Relaxed structures: Mo3ReS6Te2

One point defect at a time was put into Mo3ReS6Te2: S vacancy (site 3 of 3); Te-on-S antisite (site 3 of 3); Te interstitial. The perfect cell has 24 atoms. Its lattice was held, and the atoms relaxed.

Mo3ReS6Te2 (Pmm2), relaxed in rVV10:
{"group": "Pmm2", "cell": {"a": 3.272, "b": 13.029, "c": 5.746}, "sites": [["Mo", "1a", 0, 0, 0.1668], ["Mo", "1b", 0, 0.5, 0.7969], ["Mo", "1c", 0.5, 0, 0.6675], ["Re", "1d", 0.5, 0.5, 0.3714], ["S", "2g", 0, 0.1193, 0.8339], ["S", "2h", 0.5, 0.119, 0.3352], ["S", "2h", 0.5, 0.3721, 0.6682], ["Te", "2g", 0, 0.3593, 0.1614]]}

A neutral S vacancy (site 3 of 3) in Mo3ReS6Te2 (Pmm2), 24-atom cell, relaxed in r2SCAN+D3(BJ):
23
Lattice="-6.4387 0 0 3.2193 0 5.6615 0 12.9363 0" pbc="T T T"
S -3.219 1.536 0.885
S -3.219 11.421 0.924
S 0 11.466 0.888
Mo -3.219 6.455 1.165
Mo 0 6.46 1.172
Mo -4.838 0.01 1.839
Mo -1.6 0.01 1.839
S -4.827 4.836 1.922
S -1.611 4.836 1.922
S -4.826 8.076 1.925
S -1.613 8.076 1.925
Re -1.618 6.453 3.628
Re 1.618 6.453 3.628
S -1.6 1.533 3.724
S 1.6 1.533 3.724
S -1.628 11.419 3.702
S 1.628 11.419 3.702
Mo -3.219 0.001 4.665
Mo 0 0.011 4.67
Te -3.219 4.632 4.798
Te 0 4.64 4.78
Te -3.219 8.277 4.79
Te 0 8.267 4.78

A neutral S vacancy (site 3 of 3) in Mo3ReS6Te2 (Pmm2), 24-atom cell, relaxed in rVV10:
23
Lattice="-6.5435 0 0 3.2718 0 5.7463 0 13.0288 0" pbc="T T T"
S -3.272 1.563 0.899
S -3.272 11.493 0.933
S 0 11.546 0.9
Mo -3.272 6.498 1.185
Mo 0 6.504 1.192
Mo -4.913 0.012 1.865
Mo -1.631 0.012 1.865
S -4.906 4.855 1.951
S -1.637 4.855 1.951
S -4.904 8.145 1.954
S -1.64 8.145 1.954
Re -1.644 6.497 3.683
Re 1.644 6.497 3.683
S -1.627 1.558 3.778
S 1.627 1.558 3.778
S -1.651 11.492 3.757
S 1.651 11.492 3.757
Mo -3.272 0.003 4.731
Mo 0 0.017 4.739
Te -3.272 4.637 4.872
Te 0 4.645 4.854
Te 0 8.349 4.854
Te -3.272 8.36 4.864

A neutral Te-on-S antisite (site 3 of 3) in Mo3ReS6Te2 (Pmm2), 24-atom cell, relaxed in r2SCAN+D3(BJ):
24
Lattice="-6.4387 0 0 3.2193 0 5.6615 0 12.9363 0" pbc="T T T"
S -3.219 1.458 0.998
Te 0 1.835 1.013
S -3.219 11.318 0.986
S 0 11.381 0.997
Mo -3.219 6.511 1.092
Mo 0 6.502 1.086
S -4.826 4.873 1.823
S -1.612 4.873 1.823
S -4.834 8.147 1.818
S -1.604 8.147 1.818
Mo -4.797 12.857 1.96
Mo -1.641 12.857 1.96
Re -1.588 6.513 3.5
Re 1.588 6.513 3.5
S -1.612 1.456 3.824
S 1.612 1.456 3.824
S -1.603 11.327 3.826
S 1.603 11.327 3.826
Te -3.219 4.733 4.661
Te 0 4.697 4.7
Te -3.219 8.29 4.684
Te 0 8.31 4.701
Mo -3.219 12.861 4.743
Mo 0 12.866 4.774

A neutral Te-on-S antisite (site 3 of 3) in Mo3ReS6Te2 (Pmm2), 24-atom cell, relaxed in rVV10:
24
Lattice="-6.5435 0 0 3.2718 0 5.7463 0 13.0288 0" pbc="T T T"
S -3.272 1.478 1.018
Te 0 1.867 1.037
S -3.272 11.385 1.006
S 0 11.451 1.018
Mo 0 6.549 1.096
Mo -3.272 6.559 1.106
S -4.906 4.896 1.843
S -1.637 4.896 1.843
S -4.915 8.221 1.839
S -1.629 8.221 1.839
Mo -4.874 12.945 1.995
Mo -1.67 12.945 1.995
Re -1.608 6.56 3.547
Re 1.608 6.56 3.547
S -1.639 1.475 3.887
S 1.639 1.475 3.887
S -1.629 11.396 3.888
S 1.629 11.396 3.888
Te -3.272 4.749 4.72
Te -3.272 8.37 4.747
Te 0 4.704 4.769
Te 0 8.395 4.771
Mo -3.272 12.95 4.819
Mo 0 12.957 4.851

A neutral Te interstitial in Mo3ReS6Te2 (Pmm2), 24-atom cell, relaxed in r2SCAN+D3(BJ):
25
Lattice="-6.4387 0 0 3.2193 0 5.6615 0 12.9363 0" pbc="T T T"
S -3.387 1.122 0.862
Te -0.232 1.586 0.895
S -3.418 11.061 0.89
S -0.188 11.142 0.889
Mo -3.014 6.639 1.058
Mo -0.121 6.616 1.13
S -4.395 3.351 1.809
S -4.762 5.261 1.816
S -1.584 4.884 1.856
S -4.785 8.154 1.85
S -1.58 8.338 1.904
Mo -5.001 12.608 1.852
Mo -1.829 12.585 1.857
Re -1.622 6.582 3.487
S -1.797 1.21 3.718
S 1.402 1.179 3.739
Re 1.63 6.623 3.659
S -1.793 11.086 3.723
S 1.43 11.077 3.708
Mo -3.413 12.615 4.638
Te -3.201 4.788 4.735
Te 0.001 4.778 4.7
Te -3.186 8.384 4.75
Te -0.036 8.395 4.694
Mo -0.189 12.586 4.658

A neutral Te interstitial in Mo3ReS6Te2 (Pmm2), 24-atom cell, relaxed in rVV10:
25
Lattice="-6.5435 0 0 3.2718 0 5.7463 0 13.0288 0" pbc="T T T"
S -3.442 1.129 0.885
Te -0.236 1.627 0.925
S -3.476 11.133 0.911
S -0.195 11.219 0.909
Mo -3.058 6.685 1.063
Mo -0.127 6.659 1.148
S -4.411 3.355 1.796
S -4.839 5.294 1.835
S -1.61 4.901 1.876
S -4.862 8.221 1.873
S -1.608 8.407 1.926
Mo -5.087 12.696 1.89
Mo -1.86 12.677 1.895
Re -1.654 6.622 3.532
Re 1.651 6.666 3.712
S -1.828 1.239 3.782
S 1.42 1.209 3.8
S -1.826 11.166 3.789
S 1.452 11.155 3.775
Mo -3.472 12.718 4.716
Mo -0.195 12.684 4.734
Te -3.259 4.792 4.8
Te -0.001 4.778 4.762
Te -3.244 8.455 4.819
Te -0.04 8.47 4.759
